Relaxed structures: CoRhNi4Al8

In CoRhNi4Al8, every Rh atom was replaced by Ti, Cu, Ag or Pt. Each began in the structure of CoRhNi4Al8, and the atoms and the lattice relaxed within its symmetry.

TiCoNi4Al8 (P2/m), spin-polarized, relaxed in PBEsol (VASP):
{"group": "P2/m", "cell": {"a": 6.996, "b": 4.055, "c": 7.097, "beta": 110.26}, "sites": [["Al", "2m", 0.1422, 0, 0.3931], ["Al", "2m", 0.3959, 0, 0.1399], ["Al", "2n", 0.1637, 0.5, 0.8738], ["Al", "2n", 0.3849, 0.5, 0.6192], ["Co", "1f", 0, 0.5, 0.5], ["Ni", "2m", 0.2416, 0, 0.7476], ["Ni", "2n", 0.228, 0.5, 0.2394], ["Ti", "1a", 0, 0, 0]]}

CoCuNi4Al8 (P2/m), relaxed in PBEsol (VASP):
{"group": "P2/m", "cell": {"a": 6.867, "b": 4.036, "c": 6.987, "beta": 109.68}, "sites": [["Al", "2m", 0.1392, 0, 0.3845], ["Al", "2m", 0.3894, 0, 0.1306], ["Al", "2n", 0.1453, 0.5, 0.8772], ["Al", "2n", 0.3851, 0.5, 0.6272], ["Co", "1f", 0, 0.5, 0.5], ["Cu", "1a", 0, 0, 0], ["Ni", "2m", 0.2387, 0, 0.7454], ["Ni", "2n", 0.2382, 0.5, 0.2472]]}

CoAgNi4Al8 (P2/m), relaxed in PBEsol (VASP):
{"group": "P2/m", "cell": {"a": 6.939, "b": 4.072, "c": 7.09, "beta": 110.02}, "sites": [["Ag", "1a", 0, 0, 0], ["Al", "2m", 0.1417, 0, 0.3913], ["Al", "2m", 0.3978, 0, 0.1357], ["Al", "2n", 0.1578, 0.5, 0.8729], ["Al", "2n", 0.3852, 0.5, 0.6233], ["Co", "1f", 0, 0.5, 0.5], ["Ni", "2m", 0.2394, 0, 0.7436], ["Ni", "2n", 0.2384, 0.5, 0.2475]]}

CoPtNi4Al8 (P2/m), relaxed in PBEsol (VASP):
{"group": "P2/m", "cell": {"a": 6.913, "b": 4.056, "c": 7.041, "beta": 109.89}, "sites": [["Al", "2m", 0.1393, 0, 0.3884], ["Al", "2m", 0.3949, 0, 0.1338], ["Al", "2n", 0.1474, 0.5, 0.8722], ["Al", "2n", 0.3845, 0.5, 0.625], ["Co", "1f", 0, 0.5, 0.5], ["Ni", "2m", 0.2394, 0, 0.7453], ["Ni", "2n", 0.2387, 0.5, 0.2465], ["Pt", "1a", 0, 0, 0]]}
